Hexagonal In6SbBi from first principles

In6SbBi was derived from Na6SbBi (P-6m2; itself made from Na3Bi by substitution) by replacing Na by In.

Structure relaxed by PBE in a DFT program. Relaxed separately: the machine-learned potential PET-MAD-S 1.6.

Computing times, on virtual CPUs of a shared Intel Xeon (Granite Rapids) server
Method | k-points | One run
PBE | 8×8×4 | 2.4 min on 1 CPU
r2SCAN | 8×8×4 | 2.5 min on 1 CPU
HSE06+D3(BJ) | 4×4×2 | 2 min on 2 CPUs
PET-MAD-S 1.6 | n/a | under 1 s on 1 CPU
One run is the wall time to compute the 8-atom cell from scratch, at fixed geometry with those k-points, plus any analysis of its bands, orbitals and charges, which differs between methods.

A machine-learned potential finds that this structure, once disturbed, distorts and gains at least 99 meV per atom. The density of states is a broadened average over interpolated bands, and can be 20% or more from the value at the Fermi level itself.

{"space_group": "P-6m2 (No. 187)", "abc_angstrom": [5.488, 5.488, 9.679], "angles": [90, 90, 120], "sites": [["In", "2h", 0.3333, 0.6667, 0.3349], ["In", "2i", 0.6667, 0.3333, 0.1725], ["In", "1a", 0, 0, 0], ["In", "1b", 0, 0, 0.5], ["Sb", "1f", 0.6667, 0.3333, 0.5], ["Bi", "1c", 0.3333, 0.6667, 0]]}

At 0 K, PET-MAD-S 1.6 finds it unstable, with imaginary vibration at the zone centre (down to 56i cm⁻¹). In PBE it is unstable against its elements.

Property | Method and value
Formation energy (eV/atom) | PBE gives 0.100, PET-MAD-S 1.6 gives 0.135
Volume per atom (Å³) | PBE gives 31.56, PET-MAD-S 1.6 gives 30.31
Density of states at E_F (states/eV per atom) | PBE gives 0.56

It has no band gap in PBE. With 10×10×5 k-points in place of 8×8×4, PBE gives a density of states at E_F of 0.63 states/eV per atom.